Relaxed structures from a DFT study of interstitial H in Bi2Te3 (R-3m)

They can include metastable forms and reference structures, such as a clean host or a free molecule. Learned potentials proposed many of the starting structures, and made any amorphous part.

A periodic cell (20 Bi, 1 H and 30 Te atoms, charge -1), relaxed in HSE06:
51
Lattice="-10.9873 3.8061 0 -2.1975 6.3435 -10.4599 -2.1975 -8.8809 -10.4599" pbc="T T T"
Te -15.371 1.259 -20.906
Bi -8.782 0.002 -18.907
Bi -13.209 -0.049 -18.844
Te -6.615 -1.299 -17.172
Te -13.225 2.511 -17.173
Te -10.973 -1.274 -17.129
Te -4.447 -2.496 -14.35
Te -13.167 -2.584 -14.297
Te -10.972 1.342 -14.308
Te -6.676 1.37 -14.263
Te -13.163 5.138 -14.264
Te -8.797 -2.475 -14.237
Te -8.732 5.102 -14.17
Bi -4.407 -0.012 -12.6
Bi -13.233 0.075 -12.643
Bi -6.619 -3.798 -12.53
Bi -11.002 -3.738 -12.481
Bi -8.828 0.052 -12.527
Bi -11.011 3.812 -12.529
Bi -13.163 7.591 -12.459
Bi -6.589 3.769 -12.421
Te -2.311 -1.353 -10.779
Te -8.798 -5.065 -10.467
Te -4.396 -5.046 -10.484
Te -11.055 -1.196 -10.484
Te -6.614 -1.243 -10.494
Te -8.84 2.548 -10.42
Te -4.335 2.457 -10.415
Te -10.984 6.276 -10.405
Te -6.555 6.32 -10.405
Bi -8.85 -2.492 -8.474
Bi -2.206 -6.352 -8.446
Bi -4.424 -2.547 -8.431
Bi -6.625 1.243 -8.399
Bi -4.353 5.001 -8.387
Bi -8.731 5.079 -8.336
H -1.807 -1.044 -8.167
Bi -2.106 0.989 -8.163
Bi -11.17 1.496 -8.188
Te -6.644 -3.802 -6.759
Te -8.828 -0.045 -6.69
Te -2.298 -3.879 -6.646
Te -4.488 -0.061 -6.608
Te -6.561 3.739 -6.65
Te -2.192 3.746 -6.635
Te -10.795 3.868 -6.346
Te -4.385 2.552 -3.751
Te -2.167 -1.275 -3.726
Te -8.732 2.544 -3.705
Bi -2.171 1.265 -2.079
Bi -6.599 1.235 -1.98

A periodic cell (Bi2Te3), relaxed in DD-RSH-CAM:
{"group": "P-1", "cell": {"a": 7.612, "b": 10.763, "c": 11.628, "alpha": 98.88, "beta": 109.11, "gamma": 96.77}, "sites": [["Bi", "2i", 0.0783, 0.8031, 0.5602], ["Bi", "2i", 0.1217, 0.1969, 0.8398], ["Bi", "2i", 0.2781, 0.8032, 0.9603], ["Bi", "2i", 0.3218, 0.1967, 0.2396], ["Bi", "2i", 0.4781, 0.8031, 0.3601], ["Te", "1a", 0, 0, 0], ["Te", "2i", 0.038, 0.3636, 0.2749], ["Te", "2i", 0.1619, 0.6361, 0.125], ["Te", "2i", 0.2002, 0.0001, 0.4001], ["Te", "2i", 0.238, 0.3637, 0.6749], ["Te", "2i", 0.3623, 0.6364, 0.5252], ["Te", "2i", 0.3998, 0.0001, 0.8001], ["Te", "2i", 0.4381, 0.3636, 0.0747]]}

A periodic cell (20 Bi, 1 H and 30 Te atoms, charge +1), relaxed in DD-RSH-CAM:
51
Lattice="-10.9873 3.8061 0 -2.1975 6.3435 -10.4599 -2.1975 -8.8809 -10.4599" pbc="T T T"
Bi -13.246 -0.144 -18.835
Bi -8.799 -0.048 -18.848
Te -13.174 2.462 -17.177
Te -11.015 -1.356 -17.105
Te -6.624 -1.337 -17.104
Te -8.783 2.481 -17.123
H -3.305 -1.931 -15.668
Te -13.178 -2.509 -14.263
Te -10.949 1.287 -14.262
Te -6.558 1.304 -14.26
Te -13.126 5.114 -14.28
Te -8.761 5.091 -14.267
Te -8.794 -2.535 -14.244
Te -4.398 -2.512 -14.19
Bi -11.028 -3.812 -12.528
Bi -13.142 -0.027 -12.492
Bi -8.774 -0.006 -12.52
Bi -4.329 0.095 -12.522
Bi -10.963 3.782 -12.528
Bi -6.582 3.809 -12.517
Bi -13.172 7.632 -12.528
Bi -6.745 -3.916 -12.438
Te -8.818 -5.096 -10.452
Te -10.982 -1.296 -10.459
Te -6.56 -1.3 -10.458
Te -13.171 2.522 -10.451
Te -8.778 2.507 -10.458
Te -4.384 2.521 -10.458
Te -2.204 6.307 -10.454
Te -4.395 -5.099 -10.449
Te -10.991 6.31 -10.447
Te -6.597 6.321 -10.448
Bi -8.646 -2.487 -8.461
Bi -2.231 -6.373 -8.421
Bi -4.352 -2.587 -8.376
Bi -10.976 1.231 -8.398
Bi -6.567 1.25 -8.388
Bi -2.203 1.194 -8.381
Bi -8.794 5.019 -8.389
Bi -4.414 5.047 -8.373
Te -8.777 -0.056 -6.66
Te -2.198 -3.888 -6.648
Te -4.408 -0.074 -6.638
Te -11.008 3.725 -6.642
Te -6.615 3.736 -6.638
Te -2.25 3.716 -6.625
Te -2.17 -1.241 -3.802
Te -4.402 2.539 -3.784
Te -8.769 2.557 -3.808
Bi -6.612 1.23 -2.061
Bi -2.202 1.253 -2.046

A periodic cell (20 Bi, 1 H and 30 Te atoms, net moment 1 μB), relaxed in DD-RSH-CAM:
51
Lattice="-10.9873 3.8061 0 -2.1975 6.3435 -10.4599 -2.1975 -8.8809 -10.4599" pbc="T T T"
Bi -13.158 0.017 -18.893
Bi -8.767 0.024 -18.894
Te -6.579 -1.266 -17.15
Te -10.977 -1.266 -17.141
Te -13.176 2.535 -17.149
H -8.746 -3.753 -15.741
Te -13.133 -2.443 -14.299
Te -8.728 -2.413 -14.341
Te -4.33 -2.447 -14.31
Te -10.921 1.373 -14.276
Te -6.548 1.371 -14.276
Te -13.128 5.174 -14.296
Bi -10.948 -3.74 -12.573
Bi -6.554 -3.716 -12.564
Bi -13.146 0.072 -12.554
Bi -4.359 0.074 -12.553
Bi -10.955 3.881 -12.555
Bi -6.549 3.888 -12.55
Bi -8.75 0.158 -12.48
Bi -13.159 7.671 -12.541
Te -13.15 -5.028 -10.488
Te -8.753 -5.025 -10.5
Te -4.374 -5.022 -10.503
Te -10.949 -1.206 -10.479
Te -6.558 -1.229 -10.493
Te -13.151 2.584 -10.486
Te -8.757 2.588 -10.483
Te -4.366 2.57 -10.495
Te -10.941 6.383 -10.469
Te -6.563 6.386 -10.478
Bi -6.568 1.193 -8.496
Bi -2.16 -6.308 -8.43
Bi -8.77 -2.53 -8.426
Bi -4.361 -2.521 -8.419
Bi -10.956 1.287 -8.427
Bi -2.172 1.288 -8.423
Bi -8.767 5.083 -8.406
Bi -4.365 5.102 -8.408
Te -6.585 -3.81 -6.682
Te -2.186 -3.811 -6.677
Te -8.767 -0.011 -6.702
Te -4.396 -0.013 -6.699
Te -10.988 3.809 -6.667
Te -2.185 3.804 -6.677
Te -6.581 3.789 -6.622
Te -6.535 -1.175 -3.833
Te -2.139 -1.174 -3.823
Te -8.738 2.63 -3.826
Te -4.341 2.628 -3.834
Bi -6.549 1.338 -2.083
Bi -2.163 1.345 -2.081

A periodic cell (20 Bi, 1 H and 30 Te atoms, charge -1), relaxed in DD-RSH-CAM:
51
Lattice="-10.9873 3.8061 0 -2.1975 6.3435 -10.4599 -2.1975 -8.8809 -10.4599" pbc="T T T"
Bi -13.227 -0.007 -18.929
Bi -8.831 -0.013 -18.923
Te -11.028 -1.265 -17.202
Te -6.683 -1.343 -17.193
Te -13.266 2.496 -17.205
Te -8.824 -2.473 -14.3
Te -4.394 -2.479 -14.3
Te -13.191 -2.424 -14.281
Te -10.996 1.322 -14.287
Te -13.169 5.07 -14.285
Te -6.647 1.271 -14.208
Te -8.758 5.08 -14.239
Bi -6.624 -3.787 -12.611
Bi -13.189 7.638 -12.632
Bi -11.031 -3.678 -12.49
Bi -13.205 0.041 -12.523
Bi -8.83 0.018 -12.54
Bi -4.366 -0.014 -12.497
Bi -10.999 3.796 -12.514
Bi -6.674 3.766 -12.456
Te -4.44 -5.075 -10.551
Te -8.826 -5.078 -10.543
Te -6.638 -1.286 -10.531
Te -2.207 -1.262 -10.482
Te -11.069 -1.243 -10.47
Te -8.831 2.529 -10.451
Te -4.404 2.534 -10.508
Te -11.004 6.359 -10.527
Te -6.606 6.379 -10.543
Bi -2.277 -6.422 -8.533
Bi -8.835 -2.58 -8.499
Bi -4.44 -2.589 -8.498
Bi -6.593 1.222 -8.464
Bi -2.217 1.276 -8.476
Bi -4.464 5.046 -8.458
Bi -8.819 5.095 -8.498
Bi -11.021 1.273 -7.472
Te -6.666 -3.856 -6.761
Te -2.54 -4.087 -6.681
Te -4.4 -0.074 -6.734
Te -6.664 3.74 -6.731
Te -2.265 3.784 -6.735
Te -8.542 -0.248 -6.609
Te -11.011 4.185 -6.592
H -11.129 1.293 -5.655
Te -8.802 2.625 -3.859
Te -4.41 2.584 -3.895
Te -2.217 -1.257 -3.844
Bi -6.638 1.296 -2.156
Bi -2.236 1.254 -2.168
Te -0.047 -0.043 -0.098

A periodic cell (20 Bi, 1 H and 30 Te atoms, charge -1), relaxed in DD-RSH-CAM:
51
Lattice="-10.9873 3.8061 0 -2.1975 6.3435 -10.4599 -2.1975 -8.8809 -10.4599" pbc="T T T"
Bi -8.785 0.003 -18.897
Bi -13.208 -0.049 -18.833
Te -10.975 -1.279 -17.099
Te -6.619 -1.301 -17.144
Te -13.228 2.509 -17.145
Te -4.443 -2.494 -14.379
Te -13.163 -2.575 -14.326
Te -8.794 -2.47 -14.266
Te -10.97 1.346 -14.337
Te -6.672 1.373 -14.293
Te -13.162 5.141 -14.291
Te -8.73 5.103 -14.195
Bi -13.231 0.074 -12.652
Bi -4.408 -0.011 -12.611
Bi -6.617 -3.797 -12.54
Bi -10.999 -3.738 -12.491
Bi -8.827 0.052 -12.538
Bi -11.011 3.811 -12.538
Bi -13.16 7.591 -12.468
Bi -6.586 3.769 -12.429
Te -2.309 -1.35 -10.776
Te -8.8 -5.066 -10.468
Te -4.397 -5.045 -10.483
Te -11.055 -1.193 -10.486
Te -6.614 -1.243 -10.494
Te -8.841 2.547 -10.419
Te -4.334 2.457 -10.413
Te -10.985 6.274 -10.404
Te -6.555 6.319 -10.404
Te -13.174 10.14 -10.446
Bi -8.852 -2.494 -8.466
Bi -2.209 -6.351 -8.436
Bi -4.421 -2.544 -8.422
Bi -6.624 1.242 -8.389
Bi -4.357 5.002 -8.376
Bi -8.736 5.075 -8.324
H -1.797 -1.043 -8.171
Bi -2.112 0.997 -8.156
Bi -11.169 1.487 -8.181
Te -6.648 -3.804 -6.736
Te -8.83 -0.05 -6.661
Te -2.3 -3.882 -6.617
Te -4.488 -0.063 -6.578
Te -6.564 3.734 -6.62
Te -2.196 3.74 -6.607
Te -10.806 3.861 -6.32
Te -2.165 -1.272 -3.754
Te -4.383 2.556 -3.78
Te -8.727 2.548 -3.732
Bi -2.17 1.267 -2.087
Bi -6.595 1.234 -1.989

A periodic cell (20 Bi, 1 H and 30 Te atoms, charge -1), relaxed in HSE06:
51
Lattice="-10.9873 3.8061 0 -2.1975 6.3435 -10.4599 -2.1975 -8.8809 -10.4599" pbc="T T T"
Bi -8.813 0.027 -18.968
Bi -13.205 0.013 -18.95
Te -6.658 -1.328 -17.209
Te -13.256 2.526 -17.222
Te -11.008 -0.885 -17.084
Te -13.209 -2.525 -14.29
Te -8.8 -2.466 -14.297
Te -4.412 -2.501 -14.331
Te -6.626 1.328 -14.279
Te -10.995 1.377 -14.254
Te -13.189 5.127 -14.278
Te -8.806 5.12 -14.265
Bi -10.997 -3.78 -12.624
Bi -6.639 -3.781 -12.601
Bi -13.226 -0.017 -12.614
Bi -4.429 0.015 -12.598
Bi -8.834 0.13 -12.474
Bi -11.012 3.845 -12.51
Bi -6.632 3.824 -12.531
Bi -13.153 7.596 -12.483
Te -11.035 -1.311 -10.557
Te -8.805 -5.06 -10.525
Te -4.405 -5.041 -10.544
Te -6.629 -1.272 -10.543
Te -2.242 -1.268 -10.55
Te -4.44 2.52 -10.53
Te -8.873 2.56 -10.47
Te -6.633 6.341 -10.454
Te -10.998 6.352 -10.483
Bi -2.271 -6.371 -8.473
Bi -4.431 -2.554 -8.478
Bi -8.83 -2.542 -8.48
Bi -11.066 1.195 -8.54
Bi -6.633 1.227 -8.51
Bi -2.242 1.217 -8.51
Bi -4.386 5.032 -8.475
Bi -8.828 5.081 -7.47
Te -2.287 -3.881 -6.753
Te -6.626 -3.788 -6.762
Te -8.866 -0.033 -6.765
Te -4.465 -0.049 -6.783
Te -2.194 3.737 -6.756
Te -11.334 3.534 -6.696
Te -6.344 3.567 -6.636
H -8.918 5.089 -5.662
Te -8.783 2.524 -3.811
Te -4.363 2.537 -3.753
Te -2.258 -1.27 -3.729
Bi -2.284 1.225 -1.981
Bi -6.612 1.257 -2.046
Te -0.01 -0.002 -0.05

A periodic cell (20 Bi, 1 H and 30 Te atoms, net moment 1 μB), relaxed in DD-RSH-CAM:
51
Lattice="-10.9873 3.8061 0 -2.1975 6.3435 -10.4599 -2.1975 -8.8809 -10.4599" pbc="T T T"
Bi -13.165 0.007 -18.886
Bi -8.756 0.016 -18.879
Te -13.162 2.526 -17.162
Te -10.98 -1.272 -17.142
Te -6.581 -1.274 -17.137
Te -13.118 -2.433 -14.276
Te -8.746 -2.435 -14.276
Te -4.338 -2.438 -14.296
Te -10.93 1.363 -14.293
Te -6.534 1.364 -14.283
Te -13.133 5.167 -14.286
Bi -6.557 -3.732 -12.553
Bi -13.152 0.075 -12.555
Bi -8.746 0.081 -12.55
Bi -13.146 7.679 -12.573
Bi -10.948 -3.648 -12.48
Bi -4.37 0.059 -12.541
Bi -10.944 3.875 -12.543
Bi -6.558 3.883 -12.541
Te -13.146 -5.012 -10.479
Te -8.755 -5.035 -10.493
Te -4.362 -5.028 -10.486
Te -10.955 -1.219 -10.483
Te -6.564 -1.236 -10.495
Te -13.138 2.577 -10.469
Te -8.761 2.58 -10.478
Te -4.361 2.584 -10.488
Te -10.951 6.393 -10.5
Te -6.571 6.396 -10.503
Bi -8.765 -2.613 -8.496
Bi -2.166 -6.325 -8.427
Bi -4.37 -2.519 -8.423
Bi -10.964 1.277 -8.406
Bi -6.562 1.296 -8.408
Bi -2.171 1.285 -8.434
Bi -8.767 5.099 -8.434
Bi -4.358 5.11 -8.43
Te -6.593 -3.819 -6.699
Te -2.198 -3.804 -6.667
Te -4.383 -0.002 -6.677
Te -10.977 3.808 -6.681
Te -6.579 3.809 -6.69
Te -2.189 3.804 -6.689
Te -8.779 -0.017 -6.622
H -8.746 1.321 -5.281
Te -4.33 2.627 -3.85
Te -8.729 2.662 -3.881
Te -6.538 -1.179 -3.834
Te -2.146 -1.174 -3.84
Bi -2.159 1.341 -2.094
Bi -6.554 1.359 -2.104

A periodic cell (20 Bi, 1 H and 30 Te atoms, atomic moments summing to 0.7 μB), relaxed in r2SCAN+rVV10:
51
Lattice="-10.9873 3.8061 0 -2.1975 6.3435 -10.4599 -2.1975 -8.8809 -10.4599" pbc="T T T"
Bi -13.273 -0.081 -18.866
Bi -8.851 -0.013 -18.877
Te -11.056 -1.328 -17.123
Te -6.656 -1.318 -17.135
Te -13.215 2.514 -17.15
H -3.365 -1.905 -15.827
Te -13.22 -2.488 -14.285
Te -8.824 -2.493 -14.267
Te -11.034 1.331 -14.303
Te -6.621 1.337 -14.306
Te -13.151 5.175 -14.334
Te -4.521 -2.563 -14.197
Bi -8.83 0.039 -12.551
Bi -4.431 0.068 -12.553
Bi -11.037 3.826 -12.566
Bi -13.223 7.644 -12.565
Bi -6.754 -3.853 -12.452
Bi -11.054 -3.785 -12.546
Bi -13.214 -0.001 -12.512
Bi -6.636 3.829 -12.543
Te -6.553 -1.176 -10.567
Te -4.448 -5.077 -10.466
Te -11.029 -1.26 -10.493
Te -2.245 -1.256 -10.497
Te -8.838 2.552 -10.493
Te -4.406 2.563 -10.521
Te -11.062 6.333 -10.452
Te -6.644 6.34 -10.47
Te -2.241 6.344 -10.472
Te -8.921 -5.136 -10.405
Bi -8.708 -2.468 -8.513
Bi -2.27 -6.347 -8.439
Bi -4.425 -2.545 -8.421
Bi -2.256 1.235 -8.406
Bi -11.026 1.272 -8.445
Bi -6.621 1.291 -8.447
Bi -8.84 5.058 -8.417
Bi -4.446 5.065 -8.422
Te -6.657 -3.828 -6.699
Te -2.259 -3.844 -6.684
Te -8.816 -0.011 -6.725
Te -4.48 -0.041 -6.675
Te -11.058 3.752 -6.667
Te -6.651 3.784 -6.68
Te -2.319 3.724 -6.644
Te -6.617 -1.223 -3.824
Te -2.225 -1.209 -3.834
Te -8.788 2.599 -3.835
Te -4.453 2.554 -3.782
Bi -6.658 1.272 -2.061
Bi -2.249 1.267 -2.059
